Relaxed structures: VNiGe

Films of VNiGe with (010) faces were cut to different thicknesses. Each has the bulk's composition, and bare surfaces. The in-plane lattice was held at the bulk's, and all atoms relaxed.

The (010) surface of VNiGe (Pnma), 3.6 Å film, relaxed in r2SCAN:
12
Lattice="7.0943 0 0 0 6.1146 0 0 0 14.805" pbc="T T F"
Ge 4.467 1.319 6.13
Ge 6.175 4.376 6.13
Ni 6.586 2.139 6.799
Ni 4.055 5.197 6.799
V 2.619 2.947 6.895
V 0.928 6.005 6.895
V 6.166 0.11 7.91
V 4.475 3.167 7.91
Ni 3.039 0.918 8.006
Ni 0.508 3.975 8.006
Ge 0.92 1.739 8.675
Ge 2.628 4.796 8.675

The (010) surface of VNiGe (Pnma), 3.6 Å film, relaxed in PBEsol:
12
Lattice="7.0021 0 0 0 5.9958 0 0 0 14.805" pbc="T T F"
Ge 4.412 1.319 6.08
Ge 6.092 4.317 6.08
Ni 6.557 2.093 6.759
Ni 3.947 5.091 6.759
V 2.548 2.874 6.915
V 0.953 5.872 6.915
V 6.049 0.124 7.89
V 4.455 3.122 7.89
Ni 3.056 0.905 8.046
Ni 0.445 3.903 8.046
Ge 0.91 1.679 8.725
Ge 2.591 4.677 8.725

The (010) surface of VNiGe (Pnma), 5.4 Å film, spin-polarized, relaxed in r2SCAN:
18
Lattice="7.0943 0 0 0 6.1146 0 0 0 16.6099" pbc="T T F"
Ge 4.303 1.469 6.317
Ge 6.338 4.527 6.317
Ni 6.52 2.217 6.576
V 2.142 2.848 6.622
Ni 4.121 5.274 6.576
V 1.405 5.906 6.622
V 5.645 0.088 8.305
Ni 3.094 0.952 8.305
Ge 0.709 1.542 8.305
V 4.996 3.145 8.305
Ni 0.453 4.009 8.305
Ge 2.838 4.599 8.305
Ni 6.52 2.217 10.034
V 2.142 2.848 9.988
Ni 4.121 5.274 10.034
V 1.405 5.906 9.988
Ge 4.303 1.469 10.293
Ge 6.338 4.527 10.293

The (010) surface of VNiGe (Pnma), 5.4 Å film, spin-polarized, relaxed in PBEsol (doubtful):
18
Lattice="7.0021 0 0 0 5.9958 0 0 0 16.6099" pbc="T T F"
Ge 4.2 1.484 6.27
Ge 6.303 4.482 6.27
Ni 6.437 2.146 6.591
Ni 4.066 5.144 6.591
V 2.095 2.806 6.66
V 1.406 5.804 6.66
V 5.644 0.054 8.305
Ni 3.107 0.91 8.305
Ge 0.751 1.511 8.305
V 4.859 3.052 8.305
Ni 0.394 3.908 8.305
Ge 2.75 4.509 8.305
Ni 6.437 2.146 10.019
V 2.095 2.806 9.95
Ni 4.066 5.144 10.019
V 1.406 5.804 9.95
Ge 4.2 1.484 10.34
Ge 6.303 4.482 10.34

The (010) surface of VNiGe (Pnma), 7.2 Å film, spin-polarized, relaxed in r2SCAN (doubtful):
24
Lattice="7.0943 0 0 0 6.1146 0 0 0 18.4149" pbc="T T F"
Ge 4.398 1.416 6.234
Ge 6.243 4.473 6.234
Ni 6.629 2.162 6.621
V 2.285 2.864 6.627
Ni 4.013 5.219 6.621
V 1.262 5.921 6.627
V 5.797 0.154 8.134
V 4.845 3.212 8.134
Ni 3.139 0.915 8.251
Ni 0.409 3.972 8.251
Ge 0.894 1.61 8.365
Ge 2.653 4.667 8.365
Ge 4.441 1.448 10.05
Ge 6.201 4.505 10.05
Ni 6.686 2.143 10.164
Ni 3.956 5.2 10.164
V 2.249 2.903 10.281
V 1.298 5.96 10.281
V 5.832 0.193 11.788
Ni 3.081 0.896 11.794
V 4.81 3.251 11.788
Ni 0.466 3.953 11.794
Ge 0.851 1.641 12.181
Ge 2.696 4.699 12.181

The (010) surface of VNiGe (Pnma), 7.2 Å film, spin-polarized, relaxed in PBEsol:
24
Lattice="7.0021 0 0 0 5.9958 0 0 0 18.4149" pbc="T T F"
Ge 4.281 1.406 6.235
Ge 6.222 4.403 6.235
Ni 6.535 2.078 6.679
V 2.222 2.808 6.687
Ni 3.968 5.076 6.679
V 1.279 5.806 6.687
V 5.76 0.147 8.102
V 4.743 3.145 8.102
Ni 3.109 0.868 8.249
Ni 0.392 3.866 8.249
Ge 0.915 1.547 8.426
Ge 2.586 4.545 8.426
Ge 4.416 1.451 9.989
Ge 6.087 4.449 9.989
Ni 6.61 2.13 10.166
Ni 3.893 5.128 10.166
V 2.259 2.851 10.313
V 1.242 5.849 10.313
V 5.724 0.19 11.728
Ni 3.034 0.92 11.736
V 4.78 3.188 11.728
Ni 0.467 3.918 11.736
Ge 0.78 1.592 12.18
Ge 2.721 4.59 12.18
